Relaxed structures: SnSi4C5

Shear strain was applied to SnSi4C5 between [1-100] and [11-20]. The strain is the decrease of the right angle between them, in hundredths of a radian. Indices refer to the conventional cell of the ordered crystal (P3m1). Only the atoms relaxed in the strained cells.

SnSi4C5 (P3m1), +1.12% shear strain between [1-100] and [11-20], relaxed in PBE (VASP):
10
Lattice="2.7752 1.6126 0 -2.7573 1.5816 0 0 0 13.1367" pbc="T T T"
Si -0.913 1.586 0.071
C -0.913 1.587 1.967
Si 0.931 1.601 2.586
C 0.931 1.602 4.483
Si 0 0.002 5.097
C 0 0.003 6.948
Sn -0.913 1.604 7.877
C -0.913 1.596 10.09
Si 0.018 3.194 10.688
C 0.018 3.185 12.593

SnSi4C5 (P3m1), +2.25% shear strain between [1-100] and [11-20], relaxed in PBE (VASP):
10
Lattice="2.7842 1.6282 0 -2.7483 1.566 0 0 0 13.1367" pbc="T T T"
Si -0.904 1.575 0.071
C -0.904 1.577 1.967
Si 0.94 1.604 2.586
C 0.94 1.606 4.483
Si 0 0.005 5.098
C 0 0.007 6.948
Sn -0.905 1.612 7.877
C -0.904 1.595 10.09
Si 0.036 3.193 10.688
C 0.037 3.176 12.593

SnSi4C5 (P3m1), +3.38% shear strain between [1-100] and [11-20], relaxed in PBE (VASP):
10
Lattice="2.7932 1.6438 0 -2.7393 1.5503 0 0 0 13.1367" pbc="T T T"
Si -0.894 1.564 0.071
C -0.894 1.567 1.967
Si 0.949 1.607 2.586
C 0.949 1.611 4.483
Si -0.001 0.008 5.098
C -0.001 0.011 6.948
Sn -0.896 1.62 7.877
C -0.895 1.594 10.09
Si 0.054 3.192 10.688
C 0.056 3.167 12.592
